Relaxed structures: InGa3As2Sb2

One point defect at a time was put into InGa3As2Sb2: In-on-Ga antisite (site 2 of 2); As-on-Sb antisite. The perfect cell has 32 atoms. Its lattice was held, and the atoms relaxed.

InGa3As2Sb2 (Cmm2), relaxed in r2SCAN+rVV10:
{"group": "Cmm2", "cell": {"a": 8.451, "b": 8.48, "c": 5.99}, "sites": [["As", "4e", 0, 0.2397, 0.2583], ["Ga", "2a", 0, 0, 0.0159], ["Ga", "4c", 0.25, 0.25, 0.4833], ["In", "2b", 0, 0.5, 0.0201], ["Sb", "4d", 0.2425, 0, 0.7404]]}

A neutral In-on-Ga antisite (site 2 of 2) in InGa3As2Sb2 (Cmm2), 32-atom cell, relaxed in r2SCAN:
32
Lattice="-8.4892 0 -6.0176 8.4892 0 -6.0176 0 -8.5181 6.0176" pbc="T T T"
Ga -2.168 -2.124 -8.919
In 2.122 -2.13 -8.92
As -0.122 -2.035 -7.499
In -0.015 -4.274 -6.117
Sb 2.047 -8.411 -4.53
Sb 2.193 -4.238 -4.466
Sb 2.051 -0.021 -4.466
Sb -2.049 -8.514 -4.446
Sb -2.196 -4.263 -4.446
Sb 6.318 -4.261 -4.436
Ga -6.361 -6.425 -2.914
Ga -2.122 -6.389 -2.912
Ga 2.117 -6.352 -2.914
Ga 6.367 -6.389 -2.911
Ga -2.077 -2.135 -2.901
Ga 2.122 -2.13 -2.91
As -0.009 -6.477 -1.562
As -4.236 -6.3 -1.562
As 4.25 -6.313 -1.571
As -4.123 -2.224 -1.481
As 4.222 -2.218 -1.55
As 0.023 -2.041 -1.55
In -4.231 -8.511 -0.134
Ga -0.033 -8.499 -0.074
In 4.26 -8.503 -0.099
Ga -4.212 -4.278 -0.074
In -0.014 -4.266 -0.134
Ga 4.263 -4.281 -0.122
Sb 2.197 -4.366 1.487
Sb -2.074 -8.516 1.582
As -0.006 -6.465 4.446
Ga -0.018 -8.497 5.896

A neutral In-on-Ga antisite (site 2 of 2) in InGa3As2Sb2 (Cmm2), 32-atom cell, relaxed in PBEsol:
32
Lattice="-8.4548 0 -6.0023 8.4548 0 -6.0023 0 -8.4937 6.0023" pbc="T T T"
Ga -2.158 -2.118 -8.897
In 2.114 -2.123 -8.898
As -0.12 -2.032 -7.479
In -0.015 -4.262 -6.1
Sb 2.036 -8.387 -4.517
Sb 2.187 -4.227 -4.454
Sb 2.041 -0.02 -4.454
Sb -2.037 -8.489 -4.434
Sb -2.19 -4.251 -4.434
Sb 6.29 -4.249 -4.424
Ga -6.335 -6.406 -2.905
Ga -2.114 -6.37 -2.903
Ga 6.341 -6.37 -2.902
Ga 2.108 -6.334 -2.905
Ga -2.07 -2.129 -2.895
Ga 2.114 -2.123 -2.903
As -0.009 -6.455 -1.557
As -4.219 -6.286 -1.557
As 4.232 -6.297 -1.566
As -4.108 -2.214 -1.476
As 4.205 -2.209 -1.546
As 0.023 -2.038 -1.546
In -4.213 -8.488 -0.133
Ga -0.032 -8.473 -0.079
In 4.243 -8.478 -0.098
Ga -4.196 -4.268 -0.079
In -0.014 -4.253 -0.133
Ga 4.247 -4.267 -0.128
Sb 2.191 -4.353 1.485
Sb -2.063 -8.492 1.578
As -0.005 -6.443 4.436
Ga -0.019 -8.474 5.875

A neutral As-on-Sb antisite in InGa3As2Sb2 (Cmm2), 32-atom cell, relaxed in r2SCAN:
32
Lattice="-8.4892 0 -6.0176 8.4892 0 -6.0176 0 -8.5181 6.0176" pbc="T T T"
Sb -2.033 0 -10.471
As 2.048 0 -10.467
Ga 2.118 -2.028 -9.013
Ga -2.132 -2.12 -8.917
As 0.015 -2.025 -7.599
In 0.005 -4.242 -6.149
Ga -0.01 0 -6.125
In 4.258 0 -6.135
Ga -8.393 0 -6.028
In -4.349 0 -6.043
Sb -2.19 -4.259 -4.455
Sb 2.186 -4.284 -4.458
Sb 6.299 -4.259 -4.455
Sb -6.303 -4.234 -4.458
Sb -2.075 0 -4.459
Sb 2.056 0 -4.456
Ga 2.118 -6.49 -2.995
Ga -6.364 -6.376 -2.902
Ga -2.132 -6.398 -2.9
Ga 6.38 -6.399 -2.897
Ga -2.109 -2.119 -2.897
Ga 2.125 -2.143 -2.902
As 0.015 -6.493 -1.582
As 4.233 -6.325 -1.583
As -4.257 -2.193 -1.583
As -4.258 -6.322 -1.526
As 4.232 -2.196 -1.526
As 0.024 -2.032 -1.523
In 0.005 -4.277 -0.131
Ga 4.231 -4.27 -0.114
Ga -4.258 -4.248 -0.114
As 0.024 -6.486 4.495

A neutral As-on-Sb antisite in InGa3As2Sb2 (Cmm2), 32-atom cell, relaxed in PBEsol:
32
Lattice="-8.4548 0 -6.0023 8.4548 0 -6.0023 0 -8.4937 6.0023" pbc="T T T"
Sb -2.024 0 -10.444
As 2.039 0 -10.442
Ga 2.109 -2.022 -8.99
Ga -2.126 -2.115 -8.894
As 0.013 -2.022 -7.58
In 0.008 -4.229 -6.132
Ga -0.009 0 -6.113
In 4.242 0 -6.12
Ga -8.358 0 -6.015
In -4.329 0 -6.026
Sb 2.18 -4.271 -4.444
Sb -6.275 -4.223 -4.444
Sb -2.181 -4.247 -4.445
Sb 6.274 -4.247 -4.445
Sb -2.063 0 -4.447
Sb 2.048 0 -4.444
Ga 2.109 -6.472 -2.988
Ga -6.34 -6.358 -2.894
Ga -2.126 -6.379 -2.892
Ga 6.355 -6.38 -2.889
Ga -2.1 -2.113 -2.889
Ga 2.115 -2.136 -2.894
As 0.013 -6.472 -1.578
As 4.213 -6.308 -1.58
As -4.242 -2.185 -1.58
As -4.242 -6.306 -1.521
As 4.213 -2.188 -1.521
As 0.022 -2.027 -1.518
In 0.008 -4.265 -0.13
Ga 4.215 -4.259 -0.117
Ga -4.239 -4.234 -0.117
As 0.022 -6.466 4.485

A neutral As-on-Sb antisite in InGa3As2Sb2 (Cmm2), 32-atom cell, relaxed in r2SCAN+rVV10:
32
Lattice="-8.4515 0 -5.99 8.4515 0 -5.99 0 -8.4805 5.99" pbc="T T T"
Sb -2.025 0 -10.424
As 2.039 0 -10.418
Ga 2.11 -2.019 -8.971
Ga -2.123 -2.11 -8.875
As 0.016 -2.014 -7.566
In 0.003 -4.222 -6.124
Ga -0.009 0 -6.095
In 4.238 0 -6.11
Ga -8.354 0 -5.999
In -4.331 0 -6.017
Sb 2.174 -4.265 -4.438
Sb -6.277 -4.215 -4.438
Sb -2.18 -4.24 -4.434
Sb 6.272 -4.24 -4.434
Sb -2.067 0 -4.439
Sb 2.048 0 -4.434
Ga 2.11 -6.461 -2.981
Ga -2.123 -6.37 -2.885
Ga 6.353 -6.371 -2.882
Ga -6.335 -6.347 -2.888
Ga -2.098 -2.109 -2.882
Ga 2.116 -2.134 -2.888
As 0.016 -6.467 -1.576
As 4.213 -6.294 -1.577
As -4.238 -2.186 -1.577
As -4.238 -6.292 -1.519
As 4.213 -2.188 -1.519
As 0.025 -2.02 -1.516
In 0.003 -4.258 -0.134
Ga 4.212 -4.252 -0.111
Ga -4.239 -4.228 -0.111
As 0.025 -6.46 4.474
